Computed properties of GeWS2Se2 (Cm)

This crystal was built from SnMoS2Se2 (Cm; itself made from SnSSe by substitution) by replacing Mo by W, then replacing Sn by Ge.

Method
We optimised the atoms and lattice with plane-wave rVV10 in the DFT code, keeping the symmetry.

Computing times, on virtual CPUs of a shared Intel Xeon (Granite Rapids) server
Method | k-points | One run
rVV10 | 11×7×11 | 3.8 min on 2 CPUs
One run is the wall time to compute the 6-atom cell from scratch, at fixed geometry with those k-points, plus any analysis of its bands, orbitals and charges, which differs between methods.

A machine-learned potential finds that this structure, once disturbed, distorts and gains at least 26 meV per atom. The density of states is a broadened average over interpolated bands, and can be 20% or more from the value at the Fermi level itself. The formation energy's elemental references include the S8 molecule. The geometry comes from the rVV10 functional, which tends to make lattice constants too large, by up to about 3%.

Structure
The crystal is monoclinic (Cm). Its primitive cell in POSCAR format:
GeWS2Se2
1.0
0 3.5182 0
-2.9708 0 5.9413
3.649 -1.7591 5.6948
S Se W Ge
2 2 1 1
Direct
0.6245 0.7032 0.249
0.1226 0.2373 0.2452
0.3762 0.6427 0.7523
0.8712 0.1044 0.7424
0.0244 0.6288 0.0489
0.4811 0.1835 0.9622

Properties
Method | Formation energy (eV/atom) | Volume per atom (Å³) | Density of states at E_F (states/eV per atom)
rVV10 | −0.364 | 22.63 | 0.23

It has no band gap in rVV10, and the states at the Fermi level are mainly W d and Se p.